Relaxed structures: Ta2NbW2C5

Hydrostatic pressure was applied to Ta2NbW2C5. The atoms and the lattice relaxed at each pressure.

Ta2NbW2C5 (R-3m), unstable to distortion according to a learned potential, relaxed in PBE (SIESTA):
{"group": "R-3m", "cell": {"a": 3.141, "c": 38.525}, "sites": [["C", "3b", 0, 0, 0.5], ["C", "6c", 0, 0, 0.1015], ["C", "6c", 0, 0, 0.2987], ["Nb", "3a", 0, 0, 0], ["Ta", "6c", 0, 0, 0.401], ["W", "6c", 0, 0, 0.2003]]}

Ta2NbW2C5 (R-3m), at 2.5 GPa, relaxed in PBEsol (Quantum ESPRESSO):
{"group": "R-3m", "cell": {"a": 3.105, "c": 38.078}, "sites": [["C", "3b", 0, 0, 0.5], ["C", "6c", 0, 0, 0.1016], ["C", "6c", 0, 0, 0.2989], ["Nb", "3a", 0, 0, 0], ["Ta", "6c", 0, 0, 0.4011], ["W", "6c", 0, 0, 0.2003]]}

Ta2NbW2C5 (R-3m), at 2.5 GPa, relaxed in PBE (SIESTA):
{"group": "R-3m", "cell": {"a": 3.133, "c": 38.431}, "sites": [["C", "3b", 0, 0, 0.5], ["C", "6c", 0, 0, 0.1015], ["C", "6c", 0, 0, 0.2988], ["Nb", "3a", 0, 0, 0], ["Ta", "6c", 0, 0, 0.401], ["W", "6c", 0, 0, 0.2003]]}

Ta2NbW2C5 (R-3m), at 5 GPa, relaxed in PBEsol (Quantum ESPRESSO):
{"group": "R-3m", "cell": {"a": 3.098, "c": 37.992}, "sites": [["C", "3b", 0, 0, 0.5], ["C", "6c", 0, 0, 0.1015], ["C", "6c", 0, 0, 0.2989], ["Nb", "3a", 0, 0, 0], ["Ta", "6c", 0, 0, 0.4011], ["W", "6c", 0, 0, 0.2003]]}

Ta2NbW2C5 (R-3m), at 5 GPa, relaxed in PBE (SIESTA):
{"group": "R-3m", "cell": {"a": 3.126, "c": 38.338}, "sites": [["C", "3b", 0, 0, 0.5], ["C", "6c", 0, 0, 0.1015], ["C", "6c", 0, 0, 0.2988], ["Nb", "3a", 0, 0, 0], ["Ta", "6c", 0, 0, 0.401], ["W", "6c", 0, 0, 0.2003]]}

Ta2NbW2C5 (R-3m), at 7.5 GPa, relaxed in PBEsol (Quantum ESPRESSO):
{"group": "R-3m", "cell": {"a": 3.091, "c": 37.909}, "sites": [["C", "3b", 0, 0, 0.5], ["C", "6c", 0, 0, 0.1015], ["C", "6c", 0, 0, 0.2989], ["Nb", "3a", 0, 0, 0], ["Ta", "6c", 0, 0, 0.4011], ["W", "6c", 0, 0, 0.2003]]}

Ta2NbW2C5 (R-3m), at 7.5 GPa, relaxed in PBE (SIESTA):
{"group": "R-3m", "cell": {"a": 3.119, "c": 38.253}, "sites": [["C", "3b", 0, 0, 0.5], ["C", "6c", 0, 0, 0.1015], ["C", "6c", 0, 0, 0.2988], ["Nb", "3a", 0, 0, 0], ["Ta", "6c", 0, 0, 0.401], ["W", "6c", 0, 0, 0.2003]]}

Ta2NbW2C5 (R-3m), at 10 GPa, relaxed in PBEsol (Quantum ESPRESSO):
{"group": "R-3m", "cell": {"a": 3.084, "c": 37.83}, "sites": [["C", "3b", 0, 0, 0.5], ["C", "6c", 0, 0, 0.1015], ["C", "6c", 0, 0, 0.2989], ["Nb", "3a", 0, 0, 0], ["Ta", "6c", 0, 0, 0.4011], ["W", "6c", 0, 0, 0.2002]]}

Ta2NbW2C5 (R-3m), at 10 GPa, relaxed in PBE (SIESTA):
{"group": "R-3m", "cell": {"a": 3.112, "c": 38.17}, "sites": [["C", "3b", 0, 0, 0.5], ["C", "6c", 0, 0, 0.1014], ["C", "6c", 0, 0, 0.2988], ["Nb", "3a", 0, 0, 0], ["Ta", "6c", 0, 0, 0.401], ["W", "6c", 0, 0, 0.2003]]}
